Relaxed structures: Mg3Nb2O8

In Mg3Nb2O8, every Mg atom was replaced by Ca or Cd. Each began in the structure of Mg3Nb2O8, and the atoms and the lattice relaxed within its symmetry.

Mg3Nb2O8 (C2/m), relaxed in BLYP (Quantum ESPRESSO):
{"group": "C2/m", "cell": {"a": 10.619, "b": 6.204, "c": 5.288, "beta": 111.2}, "sites": [["Mg", "2a", 0, 0, 0], ["Mg", "4h", 0, 0.2567, 0.5], ["Nb", "4i", 0.1875, 0.5, 0.1456], ["O", "4i", 0.1162, 0.5, 0.7676], ["O", "4i", 0.1163, 0, 0.7436], ["O", "8j", 0.1173, 0.2551, 0.2504]]}

Ca3Nb2O8 (C2/m), relaxed in r2SCAN (our DFT code):
{"group": "C2/m", "cell": {"a": 10.686, "b": 6.763, "c": 5.805, "beta": 111.84}, "sites": [["Ca", "2a", 0, 0, 0], ["Ca", "4h", 0, 0.2647, 0.5], ["Nb", "4i", 0.1853, 0.5, 0.1331], ["O", "4i", 0.1227, 0, 0.7396], ["O", "4i", 0.1253, 0.5, 0.7912], ["O", "8j", 0.1224, 0.2761, 0.2357]]}

Ca3Nb2O8 (C2/m), relaxed in PBEsol (our DFT code):
{"group": "C2/m", "cell": {"a": 10.611, "b": 6.739, "c": 5.787, "beta": 111.86}, "sites": [["Ca", "2a", 0, 0, 0], ["Ca", "4h", 0, 0.2644, 0.5], ["Nb", "4i", 0.1847, 0.5, 0.1318], ["O", "4i", 0.1222, 0, 0.7396], ["O", "4i", 0.1249, 0.5, 0.7892], ["O", "8j", 0.122, 0.2753, 0.2354]]}

Cd3Nb2O8 (C2/m), relaxed in PBEsol (our DFT code):
{"group": "C2/m", "cell": {"a": 10.775, "b": 6.543, "c": 5.601, "beta": 111.03}, "sites": [["Cd", "2a", 0, 0, 0], ["Cd", "4h", 0, 0.2634, 0.5], ["Nb", "4i", 0.1865, 0.5, 0.1393], ["O", "4i", 0.1235, 0, 0.7421], ["O", "4i", 0.1247, 0.5, 0.7881], ["O", "8j", 0.1224, 0.2683, 0.242]]}

Cd3Nb2O8 (C2/m), relaxed in BLYP (Quantum ESPRESSO):
{"group": "C2/m", "cell": {"a": 11.024, "b": 6.759, "c": 5.765, "beta": 110.93}, "sites": [["Cd", "2a", 0, 0, 0], ["Cd", "4h", 0, 0.2633, 0.5], ["Nb", "4i", 0.1864, 0.5, 0.1376], ["O", "4i", 0.1242, 0.5, 0.792], ["O", "4i", 0.1243, 0, 0.7435], ["O", "8j", 0.1226, 0.2735, 0.2396]]}
